Crystal record: BaCaScTaO6 (F-43m)

BaCaScTaO6 was modelled from Ba2LaTaO6 (C2/m) by replacing La by Sc, then replacing 50% of the Ba by Ca in an ordered pattern.

How was it computed?
HSE06: hybrid DFT (VASP), gave the structure
r2SCAN: meta-GGA DFT (VASP), relaxed for itself
MACE-MPA-0: machine-learned potential, relaxed for itself

Computing times, on virtual CPUs of a shared Intel Xeon server
Method | k-points | One run
HSE06 (VASP) | 4×4×4 | not given
r2SCAN (VASP) | 5×5×5 | not given
rSCAN (GPAW) | 5×5×5 | 13 min on 4 CPUs
RS-DDH (VASP) | 3×3×3 | not given
G0W0@PBE (ABINIT) | 3×3×3 | not given
QSGW (VASP) | 2×2×2 | not given
G0W0+BSE (VASP) | 5×5×5 | not given
MACE-MPA-0 | n/a | under 1 s on 1 CPU
One run is the wall time to compute the 10-atom cell from scratch, at fixed geometry with those k-points, plus any analysis of its bands, orbitals and charges, which differs between methods. One run of RS-DDH (VASP) leaves out the run for its permittivity. Semilocal runs correct the energies, forces and stresses of HSE06 (VASP) for a coarse k-mesh, and a single run's time leaves them out. The time of a method with +BSE in its name includes its semilocal bands and screening, but not the run whose gap it borrows.

A machine-learned potential finds that this structure, once disturbed, distorts and gains at least 32 meV per atom.

What does the calculation predict?
Property | Method and value
Band gap (eV) | HSE06 gives 4.71, r2SCAN gives 3.66
Formation energy (eV/atom) | HSE06 gives −3.287, r2SCAN gives −3.454, MACE-MPA-0 gives −3.281
Volume per atom (Å³) | HSE06 gives 13.41, r2SCAN gives 13.49, MACE-MPA-0 gives 13.80
Harmonic-mean electron mass (m_e) | r2SCAN gives 0.582

In HSE06 the gap is direct; the valence edge is mainly O p; the conduction edge is mainly Ta d and Sc d. QSGW tends to overestimate gaps. The self-consistent QSGW in the program VASP gives a band gap of 6.08 eV. Excitons were added by the Bethe-Salpeter equation (G0W0+BSE, in VASP), on PBEsol bands moved rigidly to the gap of G0W0@PBE. In tests, such excitons' binding energies lay up to 35% above those of published calculations. The ions are held still. In a polar crystal their screening weakens the real binding, at times severalfold if it is well under 1 eV. The equation's k-mesh and limited bands can put its refractive index 5% off, or 10% near the absorption edge. Too narrow a borrowed gap puts the excitons too low by as much, and an index too high. In G0W0+BSE, the lowest direct exciton's binding energy is 0.47 eV and the mean refractive index at 589 nm is 2.21. The binding energy counts from the smallest direct gap, and that exciton is dark or weak.

What is known of its stability?
At 0 K, PBEsol in the program Quantum ESPRESSO finds a vibration that is very soft or unstable.

Where are the atoms?
The crystal is cubic (F-43m). Its primitive cell in fractional coordinates:
a, b, c = 5.745, 5.745, 5.745 Å; α, β, γ = 120°, 120°, 60°
O 0.2565 0.2565 0.2565
O 0.7435 0.7435 0.7435
O 0.7435 0.2565 0.2565
O 0.2565 0.7435 0.7435
O 0.7435 0.2565 0.7435
O 0.2565 0.7435 0.2565
Ca 0.25 0.25 0.75
Ba 0.75 0.75 0.25
Sc 0 0 0
Ta 0.5 0.5 0.5

Sc has 6 O at 2.08 Å; Ta has 6 O at 1.98 Å.